Computed properties of RuRh2Pd (R-3m)

The starting structure is a calculated one from the Alexandria database (agm001979640).

Method
We optimised the atoms and lattice with plane-wave r2SCAN in our DFT code, keeping the symmetry. We then ran the hybrid HSE06 (our DFT code) on the result. For comparison we relaxed it with PBEsol (our DFT code) and the machine-learned potential MACE-MPA-0.

Computing times, on virtual CPUs of a shared AMD EPYC server
Method | k-points | One run
r2SCAN (our DFT code) | 16×16×16 | 1.9 min on 1 CPU
r2SCAN (VASP) | 16×16×16 | not given
PBEsol (our DFT code) | 16×16×16 | 94 s on 1 CPU
r2SCAN (our DFT code, second run) | 16×16×16 | 82 s on 2 CPUs
HSE06 (our DFT code) | 15×15×15 | 47 s on 16 CPUs
MACE-MPA-0 | n/a | under 1 s on 1 CPU
One run is the wall time to compute the 4-atom cell from scratch, at fixed geometry with those k-points, plus any analysis of its bands, orbitals and charges, which differs between methods.

HSE06 tends to make a metal's bands too wide and its moments too large, so a GGA is often nearer to measurement. The density of states is a broadened average over interpolated bands, and can be 20% or more from the value at the Fermi level itself.

Structure
The crystal is trigonal (R-3m). Its primitive cell in JSON:
{"lattice_angstrom": [[1.3485, 2.3357, 0.0], [-1.3485, 2.3357, 0.0], [0.0, -1.5571, 8.8585]], "species": ["Ru", "Rh", "Rh", "Pd"], "fractional": [[0.0, 0.0, 0.0], [0.2532, 0.2532, 0.7597], [0.7468, 0.7468, 0.2403], [0.5, 0.5, 0.5]]}

Stability
At 0 K, PBEsol finds no imaginary vibration at the zone centre.

Properties
Formation energy (eV/atom): r2SCAN gives 0.019, PBEsol gives 0.016, MACE-MPA-0 gives 0.039
Volume per atom (Å³): r2SCAN gives 13.95, PBEsol gives 13.71, MACE-MPA-0 gives 14.34
Bulk modulus (GPa): PBEsol gives 277, MACE-MPA-0 gives 251
Density of states at E_F (states/eV per atom): r2SCAN gives 0.98, HSE06 gives 0.74, PBEsol gives 1.02
Shear modulus (GPa): PBEsol gives 145, MACE-MPA-0 gives 123
Debye temperature from elasticity (K): PBEsol gives 471, MACE-MPA-0 gives 438
Highest phonon at Γ (cm⁻¹): PBEsol gives 251, MACE-MPA-0 gives 216

It has no band gap in r2SCAN, and the states at the Fermi level are mainly Rh d and Ru d. It has none in HSE06 either.